Relaxed structures: Fe3Co4NiB4

In Fe3Co4NiB4, one Fe atom in 9 (next to 4 B, 5 Co, 3 Fe and 3 Ni) was replaced by Mn or Ru. All runs used one cell of 36 atoms, in which the atoms and the lattice relaxed.

Fe3Co4NiB4 (Cm), spin-polarized, relaxed in r2SCAN:
{"group": "Cm", "cell": {"a": 7.085, "b": 4.153, "c": 7.174, "beta": 90.12}, "sites": [["B", "4b", 0.0021, 0.2519, 0.0011], ["B", "4b", 0.0025, 0.2527, 0.5], ["Co", "2a", 0.0822, 0.5, 0.2502], ["Co", "2a", 0.2481, 0, 0.087], ["Co", "2a", 0.2499, 0, 0.4139], ["Co", "2a", 0.2507, 0.5, 0.5853], ["Fe", "2a", 0.2519, 0.5, 0.9129], ["Fe", "2a", 0.412, 0.5, 0.2496], ["Fe", "2a", 0.4131, 0, 0.7524], ["Ni", "2a", 0.0829, 0, 0.7466]]}

Fe3Co4NiB4 (Cm), spin-polarized, relaxed in PBEsol:
{"group": "Cm", "cell": {"a": 6.965, "b": 4.164, "c": 7.053, "beta": 90.1}, "sites": [["B", "4b", 0.4994, 0.2428, 0.5004], ["B", "4b", 0.4997, 0.2469, 0.9987], ["Co", "2a", 0.2483, 0, 0.4156], ["Co", "2a", 0.2523, 0.5, 0.5855], ["Co", "2a", 0.2535, 0.5, 0.9139], ["Co", "2a", 0.416, 0, 0.7503], ["Fe", "2a", 0.0809, 0.5, 0.2471], ["Fe", "2a", 0.0853, 0, 0.7504], ["Fe", "2a", 0.2496, 0, 0.0858], ["Ni", "2a", 0.4161, 0.5, 0.2531]]}

Fe3Co4NiB4 (Cm), spin-polarized, relaxed in r2SCAN+rVV10:
{"group": "Cm", "cell": {"a": 7.071, "b": 4.142, "c": 7.158, "beta": 90.11}, "sites": [["B", "4b", 0.002, 0.2518, 0.001], ["B", "4b", 0.0025, 0.2527, 0.5], ["Co", "2a", 0.0825, 0.5, 0.2502], ["Co", "2a", 0.2482, 0, 0.0873], ["Co", "2a", 0.2499, 0, 0.4137], ["Co", "2a", 0.2505, 0.5, 0.5855], ["Fe", "2a", 0.2518, 0.5, 0.9127], ["Fe", "2a", 0.4118, 0.5, 0.2496], ["Fe", "2a", 0.413, 0, 0.7524], ["Ni", "2a", 0.0832, 0, 0.7467]]}

Fe3Co4NiB4 (Cm), spin-polarized, relaxed in HSE06:
{"group": "Cm", "cell": {"a": 7.275, "b": 4.12, "c": 7.321, "beta": 90.01}, "sites": [["B", "4b", 0.4972, 0.2525, 0.4964], ["B", "4b", 0.4989, 0.2429, 0.9996], ["Co", "2a", 0.2467, 0.5, 0.9233], ["Co", "2a", 0.2473, 0, 0.4116], ["Co", "2a", 0.2506, 0.5, 0.5913], ["Co", "2a", 0.4207, 0, 0.7476], ["Fe", "2a", 0.0879, 0.5, 0.2531], ["Fe", "2a", 0.0883, 0, 0.7469], ["Fe", "2a", 0.2476, 0, 0.0868], ["Ni", "2a", 0.4187, 0.5, 0.2475]]}

Mn substituting for Fe (next to 4 B, 5 Co, 3 Fe and 3 Ni) in Fe3Co4NiB4 (Cm), 1 in 9, spin-polarized, relaxed in r2SCAN:
36
Lattice="-7.0865 0 0.0104 0.0103 0 -7.1767 -3.5433 -6.2472 0.0052" pbc="T T T"
Fe -5.315 -4.15 -6.553
Fe -1.771 -2.097 -6.558
Fe -5.327 0 -6.554
Ni -7.663 -4.165 -5.354
Fe -2.917 -4.161 -5.395
Fe -6.461 -2.086 -5.39
Ni -4.12 -2.083 -5.359
Mn -2.903 0 -5.376
Ni -0.555 0 -5.364
Co -5.307 -4.162 -4.191
Co -1.763 -2.086 -4.197
Co -5.302 0 -4.189
B -7.109 -5.191 -3.565
B -3.557 -5.202 -3.584
B -7.102 -3.12 -3.575
B -3.559 -3.127 -3.581
B -3.565 -1.056 -3.57
B -7.1 -1.045 -3.579
Co -8.86 -4.163 -2.958
Co -5.317 -2.084 -2.963
Co -1.774 0 -2.971
Fe -6.46 -4.165 -1.778
Co -4.12 -4.164 -1.791
Co -7.663 -2.083 -1.785
Fe -2.917 -2.082 -1.783
Fe -6.464 0 -1.782
Co -4.122 0 -1.793
Co -8.846 -4.172 -0.615
Co -5.302 -2.076 -0.62
Co -1.768 0 -0.61
B -7.104 -5.212 0.002
B -3.565 -5.196 -0.004
B -7.102 -3.112 0
B -3.559 -3.135 -0.005
B -7.109 -1.051 0.001
B -3.561 -1.035 -0.004

Mn substituting for Fe (next to 4 B, 5 Co, 3 Fe and 3 Ni) in Fe3Co4NiB4 (Cm), 1 in 9, spin-polarized, relaxed in PBEsol:
36
Lattice="-6.9679 0 0.0052 0.0051 0 -7.059 -3.4839 -6.254 0.0026" pbc="T T T"
Fe -5.225 -4.165 -6.452
Fe -1.741 -2.089 -6.455
Fe -5.225 0 -6.459
Ni -7.546 -4.172 -5.267
Fe -2.915 -4.169 -5.312
Fe -6.399 -2.085 -5.309
Ni -4.062 -2.082 -5.269
Mn -2.892 0 -5.307
Ni -0.572 0 -5.272
Co -5.229 -4.168 -4.124
Co -1.745 -2.086 -4.126
Co -5.218 0 -4.125
B -6.978 -5.213 -3.5
B -3.481 -5.184 -3.522
B -3.486 -3.151 -3.52
B -6.97 -3.103 -3.518
B -6.965 -1.07 -3.519
B -3.495 -1.041 -3.502
Co -8.7 -4.169 -2.919
Co -5.216 -2.085 -2.921
Co -1.734 0 -2.932
Fe -6.373 -4.167 -1.755
Co -4.072 -4.173 -1.763
Co -7.556 -2.081 -1.76
Fe -2.889 -2.087 -1.757
Fe -6.374 0 -1.756
Co -4.069 0 -1.758
Co -8.688 -4.166 -0.606
Co -5.205 -2.088 -0.608
Co -1.719 0 -0.596
B -6.98 -5.207 -0.015
B -3.481 -5.19 -0.01
B -6.972 -3.112 -0.008
B -3.488 -3.142 -0.01
B -6.965 -1.064 -0.007
B -3.496 -1.047 -0.018

Mn substituting for Fe (next to 4 B, 5 Co, 3 Fe and 3 Ni) in Fe3Co4NiB4 (Cm), 1 in 9, spin-polarized, relaxed in r2SCAN+rVV10:
36
Lattice="-7.0723 0 0.0102 0.0101 0 -7.1612 -3.5361 -6.2303 0.0051" pbc="T T T"
Fe -5.303 -4.139 -6.537
Fe -1.767 -2.091 -6.542
Fe -5.314 0 -6.539
Fe -2.911 -4.15 -5.383
Fe -6.447 -2.08 -5.378
Mn -2.897 0 -5.366
Ni -0.556 0 -5.353
Ni -7.65 -4.153 -5.342
Ni -4.113 -2.077 -5.347
Co -5.297 -4.15 -4.183
Co -1.761 -2.08 -4.188
Co -5.292 0 -4.182
B -7.094 -5.179 -3.559
B -3.549 -5.187 -3.577
B -7.087 -3.11 -3.569
B -3.551 -3.12 -3.574
B -3.558 -1.051 -3.564
B -7.085 -1.043 -3.572
Co -5.306 -2.079 -2.955
Co -1.77 0 -2.963
Co -8.842 -4.152 -2.95
Fe -6.446 -4.154 -1.775
Co -4.114 -4.153 -1.787
Co -7.65 -2.077 -1.782
Fe -2.91 -2.077 -1.78
Fe -6.449 0 -1.779
Co -4.116 0 -1.788
Co -8.829 -4.16 -0.616
Co -5.292 -2.07 -0.621
Co -1.764 0 -0.61
B -7.09 -5.195 0.002
B -3.557 -5.183 -0.003
B -7.087 -3.105 0.001
B -3.551 -3.125 -0.004
B -7.093 -1.047 0.002
B -3.554 -1.036 -0.003

Mn substituting for Fe (next to 4 B, 5 Co, 3 Fe and 3 Ni) in Fe3Co4NiB4 (Cm), 1 in 9, spin-polarized, relaxed in HSE06:
36
Lattice="-7.279 0 0.0043 0.0042 0 -7.3207 -3.6395 -6.209 0.0021" pbc="T T T"
Fe -5.447 -4.101 -6.701
Fe -1.808 -2.108 -6.703
Fe -5.469 0 -6.692
Ni -7.867 -4.143 -5.507
Fe -2.994 -4.136 -5.468
Fe -6.634 -2.073 -5.465
Ni -4.228 -2.066 -5.509
Mn -2.973 0 -5.458
Ni -0.559 0 -5.509
Co -5.47 -4.138 -4.3
Co -1.83 -2.071 -4.302
Co -5.452 0 -4.292
B -3.668 -5.206 -3.685
B -7.32 -5.104 -3.674
B -7.304 -3.103 -3.681
B -3.665 -3.106 -3.683
B -3.681 -1.105 -3.676
B -7.307 -1.003 -3.683
Co -9.114 -4.134 -2.988
Co -5.475 -2.075 -2.991
Co -1.836 0 -2.994
Fe -6.628 -4.141 -1.855
Fe -2.988 -2.068 -1.857
Fe -6.636 0 -1.852
Co -4.207 0 -1.85
Co -4.214 -4.128 -1.833
Co -7.853 -2.081 -1.831
Co -9.13 -4.155 -0.563
Co -5.491 -2.054 -0.565
Co -1.869 0 -0.526
B -7.288 -5.157 -0.007
B -3.652 -5.182 0.002
B -7.278 -3.114 0.001
B -3.638 -3.095 -0.001
B -3.648 -1.052 -0.009
B -7.292 -1.027 0.004

Ru substituting for Fe (next to 4 B, 5 Co, 3 Fe and 3 Ni) in Fe3Co4NiB4 (Cm), 1 in 9, spin-polarized, relaxed in r2SCAN:
36
Lattice="-7.1276 0 0.0071 0.0071 0 -7.193 -3.5638 -6.2582 0.0036" pbc="T T T"
Fe -5.344 -4.163 -6.571
Fe -1.781 -2.096 -6.574
Fe -5.368 0 -6.568
Fe -2.931 -4.178 -5.411
Ni -7.732 -4.115 -5.357
Fe -6.495 -2.08 -5.408
Ni -4.168 -2.143 -5.36
Ru -2.962 0 -5.415
Ni -0.547 0 -5.365
Co -5.34 -4.164 -4.193
Co -1.776 -2.095 -4.197
Co -5.377 0 -4.186
B -7.139 -5.234 -3.586
B -3.589 -5.211 -3.586
B -3.58 -3.153 -3.583
B -7.144 -3.106 -3.58
B -7.153 -1.047 -3.582
B -3.575 -1.024 -3.589
Co -8.91 -4.17 -2.972
Co -5.346 -2.088 -2.976
Co -1.754 0 -2.955
Fe -6.496 -4.17 -1.793
Co -4.14 -4.171 -1.792
Co -7.704 -2.087 -1.789
Fe -2.932 -2.088 -1.797
Fe -6.493 0 -1.788
Co -4.147 0 -1.799
Co -1.75 0 -0.652
Co -8.901 -4.172 -0.613
Co -5.338 -2.087 -0.616
B -7.138 -5.218 -0.014
B -3.59 -5.225 -0.007
B -7.14 -3.119 -0.009
B -3.576 -3.139 -0.012
B -7.154 -1.033 -0.003
B -3.575 -1.04 -0.018

Ru substituting for Fe (next to 4 B, 5 Co, 3 Fe and 3 Ni) in Fe3Co4NiB4 (Cm), 1 in 9, spin-polarized, relaxed in PBEsol:
36
Lattice="-6.9933 0 0.0053 0.0052 0 -7.0758 -3.4967 -6.2822 0.0026" pbc="T T T"
Fe -5.235 -4.184 -6.472
Fe -1.738 -2.098 -6.475
Fe -5.254 0 -6.485
Fe -2.916 -4.198 -5.326
Ni -7.59 -4.13 -5.275
Ni -4.093 -2.152 -5.278
Fe -6.413 -2.084 -5.323
Ru -2.931 0 -5.327
Ni -0.53 0 -5.286
Co -5.246 -4.181 -4.12
Co -1.75 -2.101 -4.123
Co -5.276 0 -4.104
B -7.009 -5.236 -3.502
B -3.496 -5.205 -3.524
B -3.499 -3.178 -3.527
B -6.995 -3.105 -3.524
B -6.992 -1.078 -3.521
B -3.512 -1.046 -3.504
Co -8.728 -4.185 -2.925
Co -5.231 -2.097 -2.927
Co -1.713 0 -2.918
Fe -6.394 -4.18 -1.766
Co -4.084 -4.188 -1.763
Co -7.581 -2.094 -1.761
Fe -2.897 -2.102 -1.768
Fe -6.403 0 -1.758
Co -4.084 0 -1.762
Co -8.724 -4.184 -0.606
Co -5.227 -2.098 -0.609
Co -1.711 0 -0.622
B -7.007 -5.204 -0.035
B -3.499 -5.218 -0.016
B -3.498 -3.155 -0.013
B -6.994 -3.127 -0.01
B -6.996 -1.064 -0.013
B -3.51 -1.078 -0.037

Ru substituting for Fe (next to 4 B, 5 Co, 3 Fe and 3 Ni) in Fe3Co4NiB4 (Cm), 1 in 9, spin-polarized, relaxed in r2SCAN+rVV10:
36
Lattice="-7.112 0 0.0073 0.0073 0 -7.1777 -3.556 -6.2413 0.0037" pbc="T T T"
Fe -5.331 -4.151 -6.555
Fe -1.775 -2.09 -6.559
Fe -5.355 0 -6.554
Fe -2.924 -4.167 -5.399
Fe -6.48 -2.074 -5.395
Ru -2.954 0 -5.403
Ni -0.546 0 -5.355
Ni -7.717 -4.105 -5.346
Ni -4.161 -2.137 -5.349
Co -5.328 -4.152 -4.186
Co -1.772 -2.089 -4.189
Co -5.364 0 -4.178
B -7.124 -5.219 -3.577
B -3.58 -5.197 -3.579
B -7.127 -3.098 -3.572
B -3.571 -3.143 -3.576
B -7.136 -1.044 -3.575
B -3.568 -1.023 -3.58
Co -8.89 -4.159 -2.964
Co -5.334 -2.083 -2.967
Co -1.75 0 -2.948
Fe -6.481 -4.159 -1.79
Co -4.133 -4.16 -1.789
Co -7.689 -2.082 -1.785
Fe -2.925 -2.082 -1.793
Fe -6.478 0 -1.784
Co -4.14 0 -1.794
Co -1.748 0 -0.651
Co -8.883 -4.16 -0.613
Co -5.327 -2.082 -0.617
B -7.124 -5.199 -0.014
B -3.581 -5.21 -0.006
B -7.124 -3.113 -0.008
B -3.568 -3.129 -0.012
B -7.137 -1.031 -0.003
B -3.568 -1.042 -0.018
